Relaxed structures: TiTaRu2Al4

In TiTaRu2Al4, every Al atom was replaced by Si or Ga. Each began in the structure of TiTaRu2Al4, and the atoms and the lattice relaxed within its symmetry.

TiTaRu2Al4 (P4mm), relaxed in optB86b-vdW (VASP):
{"group": "P4mm", "cell": {"a": 4.083, "c": 7.556}, "sites": [["Al", "1a", 0, 0, 0.4723], ["Al", "1b", 0.5, 0.5, 0.0337], ["Al", "2c", 0, 0.5, 0.7482], ["Ru", "2c", 0, 0.5, 0.2543], ["Ta", "1a", 0, 0, 0.028], ["Ti", "1b", 0.5, 0.5, 0.4611]]}

TiTaRu2Al4 (P4mm), relaxed in r2SCAN-L (VASP):
{"group": "P4mm", "cell": {"a": 4.096, "c": 7.439}, "sites": [["Al", "1a", 0, 0, 0.4778], ["Al", "1b", 0.5, 0.5, 0.0312], ["Al", "2c", 0, 0.5, 0.7468], ["Ru", "2c", 0, 0.5, 0.2557], ["Ta", "1a", 0, 0, 0.023], ["Ti", "1b", 0.5, 0.5, 0.463]]}

TiTaRu2Si4 (P4mm), relaxed in PBEsol (Quantum ESPRESSO):
{"group": "P4mm", "cell": {"a": 3.746, "c": 8.204}, "sites": [["Ru", "2c", 0, 0.5, 0.2537], ["Si", "1a", 0, 0, 0.4407], ["Si", "1b", 0.5, 0.5, 0.0672], ["Si", "2c", 0, 0.5, 0.7452], ["Ta", "1a", 0, 0, 0.9889], ["Ti", "1b", 0.5, 0.5, 0.5054]]}

TiTaRu2Si4 (P4mm), relaxed in r2SCAN-L (VASP):
{"group": "P4mm", "cell": {"a": 3.777, "c": 8.312}, "sites": [["Ru", "2c", 0, 0.5, 0.2536], ["Si", "1a", 0, 0, 0.435], ["Si", "1b", 0.5, 0.5, 0.0714], ["Si", "2c", 0, 0.5, 0.7461], ["Ta", "1a", 0, 0, 0.9861], ["Ti", "1b", 0.5, 0.5, 0.5081]]}

TiTaRu2Ga4 (P4mm), relaxed in PBEsol (Quantum ESPRESSO):
{"group": "P4mm", "cell": {"a": 3.94, "c": 7.973}, "sites": [["Ga", "1a", 0, 0, 0.4644], ["Ga", "1b", 0.5, 0.5, 0.039], ["Ga", "2c", 0, 0.5, 0.7481], ["Ru", "2c", 0, 0.5, 0.2514], ["Ta", "1a", 0, 0, 0.0282], ["Ti", "1b", 0.5, 0.5, 0.4694]]}

TiTaRu2Ga4 (P4mm), relaxed in optB86b-vdW (VASP):
{"group": "P4mm", "cell": {"a": 3.969, "c": 8.021}, "sites": [["Ga", "1a", 0, 0, 0.4641], ["Ga", "1b", 0.5, 0.5, 0.0395], ["Ga", "2c", 0, 0.5, 0.7479], ["Ru", "2c", 0, 0.5, 0.2515], ["Ta", "1a", 0, 0, 0.0288], ["Ti", "1b", 0.5, 0.5, 0.4688]]}

TiTaRu2Ga4 (P4mm), relaxed in r2SCAN-L (VASP):
{"group": "P4mm", "cell": {"a": 3.988, "c": 8.022}, "sites": [["Ga", "1a", 0, 0, 0.4622], ["Ga", "1b", 0.5, 0.5, 0.0398], ["Ga", "2c", 0, 0.5, 0.7493], ["Ru", "2c", 0, 0.5, 0.2512], ["Ta", "1a", 0, 0, 0.028], ["Ti", "1b", 0.5, 0.5, 0.4692]]}

TiTaRu2Ga4 (P4mm), held on the lattice of TiTaRu2Al4, relaxed in r2SCAN (VASP):
{"group": "P4mm", "cell": {"a": 4.103, "c": 7.419}, "sites": [["Ga", "1a", 0, 0, 0.4701], ["Ga", "1b", 0.5, 0.5, 0.037], ["Ga", "2c", 0, 0.5, 0.7463], ["Ru", "2c", 0, 0.5, 0.2542], ["Ta", "1a", 0, 0, 0.0259], ["Ti", "1b", 0.5, 0.5, 0.4661]]}

TiTaRu2Ga4 (P4mm), held on the lattice of TiTaRu2Al4, relaxed in PBEsol (Quantum ESPRESSO):
{"group": "P4mm", "cell": {"a": 4.058, "c": 7.541}, "sites": [["Ga", "1a", 0, 0, 0.4697], ["Ga", "1b", 0.5, 0.5, 0.0362], ["Ga", "2c", 0, 0.5, 0.747], ["Ru", "2c", 0, 0.5, 0.2531], ["Ta", "1a", 0, 0, 0.0293], ["Ti", "1b", 0.5, 0.5, 0.4646]]}

TiTaRu2Ga4 (P4mm), held on the lattice of TiTaRu2Al4, relaxed in r2SCAN-L (VASP):
{"group": "P4mm", "cell": {"a": 4.096, "c": 7.436}, "sites": [["Ga", "1a", 0, 0, 0.4717], ["Ga", "1b", 0.5, 0.5, 0.036], ["Ga", "2c", 0, 0.5, 0.746], ["Ru", "2c", 0, 0.5, 0.2546], ["Ta", "1a", 0, 0, 0.024], ["Ti", "1b", 0.5, 0.5, 0.467]]}
